Relaxed structures: Pb2ZrTiO6

One point defect at a time was put into Pb2ZrTiO6: O vacancy (next to 1 Ti and 1 Zr); O vacancy (next to 2 Zr); Zr-on-Pb antisite. The perfect cell has 30 atoms. Its lattice was held, and the atoms relaxed.

A neutral O vacancy (next to 1 Ti and 1 Zr) in Pb2ZrTiO6 (Pmm2), 30-atom cell, relaxed in PBE:
29
Lattice="4.0222 0 -4.5014 0 -7.9645 0 -8.0444 0 -4.5014" pbc="T T T"
Zr -2.006 -7.894 -7.158
Ti -2.003 -4.04 -7.134
O -2.044 -5.905 -6.696
O -0.043 -3.983 -6.736
O -3.969 -3.934 -6.715
O -6.054 -2.082 -6.719
O -3.992 -0.076 -6.705
O -0.023 -0.009 -6.656
O -5.944 -5.88 -6.642
Pb -0.299 -2.062 -5.191
Pb -3.87 -2.042 -5.161
Pb 0.092 -5.953 -5.065
Pb -4.022 -5.888 -5.123
O 2.006 -7.808 -4.563
O -6.013 -0.016 -4.583
O -2.021 -7.932 -4.537
O 2.05 -4.067 -4.387
O -2.034 -4.019 -4.378
O -6.05 -3.881 -4.366
Ti -2.035 -3.975 -2.624
Ti 2.013 -3.986 -2.646
Zr -2.013 -0.024 -2.578
Zr 2.016 -0.008 -2.614
O 0.006 -7.897 -2.157
O -2.057 -5.879 -2.166
O 0.011 -4.03 -2.215
O -1.986 -2.087 -2.211
Pb 0.059 -2.121 -0.651
Pb -0.052 -5.928 -0.624

A neutral O vacancy (next to 2 Zr) in Pb2ZrTiO6 (Pmm2), 30-atom cell, relaxed in PBE:
29
Lattice="4.0222 0 -4.5014 0 -7.9645 0 -8.0444 0 -4.5014" pbc="T T T"
Ti -1.986 -3.982 -7.114
Zr -2.038 0 -7.117
O -6.03 -5.888 -6.674
O -2.004 -5.908 -6.702
O -4.018 -3.982 -6.7
O -0.011 -3.982 -6.743
O -6.03 -2.077 -6.674
O -2.004 -2.057 -6.702
O -4.015 0 -6.703
Pb 0 -6.06 -5.187
Pb 0 -1.905 -5.187
Pb -4.031 -5.903 -5.101
Pb -4.031 -2.061 -5.101
O 1.946 0 -4.575
O -5.9 0 -4.537
O -2.074 0 -4.523
O -6.053 -3.982 -4.367
O -2.1 -3.982 -4.4
O 2.125 -3.982 -4.396
Ti -2.064 -3.982 -2.663
Ti 2.053 -3.982 -2.658
Zr -1.971 0 -2.577
Zr 2.008 0 -2.62
O -2.034 -5.902 -2.201
O -0.007 -3.982 -2.196
O -2.034 -2.062 -2.201
O -0.002 0 -2.121
Pb 0.01 -5.821 -0.643
Pb 0.01 -2.144 -0.643

A neutral Zr-on-Pb antisite in Pb2ZrTiO6 (Pmm2), 30-atom cell, spin-polarized, relaxed in PBE:
30
Lattice="4.0222 0 -4.5014 0 -7.9645 0 -8.0444 0 -4.5014" pbc="T T T"
Ti -1.951 -3.997 -7.203
Zr -1.971 -7.933 -7.106
O -3.992 -3.963 -6.772
O -1.864 -2.068 -6.798
O -4.05 -0.047 -6.789
O -1.836 -5.908 -6.578
O -6.075 -2.074 -6.313
Zr 0.073 -1.981 -5.478
Pb -4.183 -5.878 -5.247
Pb 0.154 -5.657 -5.185
Pb -3.958 -2.12 -5.205
O -1.553 -0.431 -4.729
O -6.008 -7.73 -4.565
O -5.965 -4.224 -4.472
O -1.371 -3.486 -4.484
O 1.535 -3.589 -4.267
O 1.289 -0.709 -4.241
Zr -1.921 -7.942 -2.852
Ti -1.855 -3.896 -2.788
O -2.075 -5.903 -2.624
Ti 1.83 -3.906 -2.513
O -3.906 -0.27 -2.353
Zr 1.845 -0.11 -2.419
O 1.914 -5.932 -2.269
O -3.892 -3.808 -2.26
O -0.09 -3.981 -1.956
O -2.039 -2.019 -2.048
O -0.169 -7.95 -1.8
Pb 0.097 -5.9 -0.473
Pb -0.303 -2.073 -0.388
